CuNiS2 (P-6m2)

This crystal was built from CuZnS2 (P-6m2; itself made from CuS by substitution) by replacing Zn by Co, then replacing Co by Ni.

Method
VASP relaxed the cell in PBE, with PBE PAW potentials (S, Ni, Cu), a 500 eV cutoff, Gaussian smearing of 0.1 eV. A copy was also relaxed with the machine-learned potential MACE-MPA-0.

Computing times, on virtual CPUs of a shared server
Method | k-points | One run
PBE (VASP) | 9×9×2 | 4.1 min on 8 CPUs
MACE-MPA-0 | n/a | under 1 s on 1 CPU
One run is the wall time to compute the 12-atom cell from scratch, at fixed geometry with those k-points, plus any analysis of its bands, orbitals and charges, which differs between methods.

A machine-learned potential finds that this structure, once disturbed, distorts and gains at least 24 meV per atom. The density of states is a broadened average over interpolated bands, and can be 20% or more from the value at the Fermi level itself. The formation energy's elemental references include the S8 molecule. The spins were started parallel, and another order may lie lower.

Properties
Property | Method and value
Formation energy (eV/atom) | PBE gives −0.169, MACE-MPA-0 gives −0.199
Spin moment per atom (μB) | PBE gives 0.02
Volume per atom (Å³) | PBE gives 16.41, MACE-MPA-0 gives 16.20
Density of states within 0.4 eV of E_F (states/eV per atom) | PBE gives 0.77

It has no band gap in PBE, and the states at the Fermi level are mainly Ni d and S p.

Stability
At 0 K, MACE-MPA-0 finds it unstable, with imaginary vibration at the zone centre (down to 50i cm⁻¹).

Structure
The crystal is hexagonal (P-6m2). Its primitive cell in POSCAR format:
CuNiS2
1.0
3.7239 0 0
-1.862 3.225 0
0 0 16.3934
S Cu Ni
6 3 3
Direct
0.6667 0.3333 0.1816
0.6667 0.3333 0.6895
0.6667 0.3333 0.3105
0.6667 0.3333 0.8184
0.3333 0.6667 0.5
0 0 0
0.3333 0.6667 0.6422
0.3333 0.6667 0.3578
0.3333 0.6667 0
0 0 0.1374
0 0 0.8626
0 0 0.5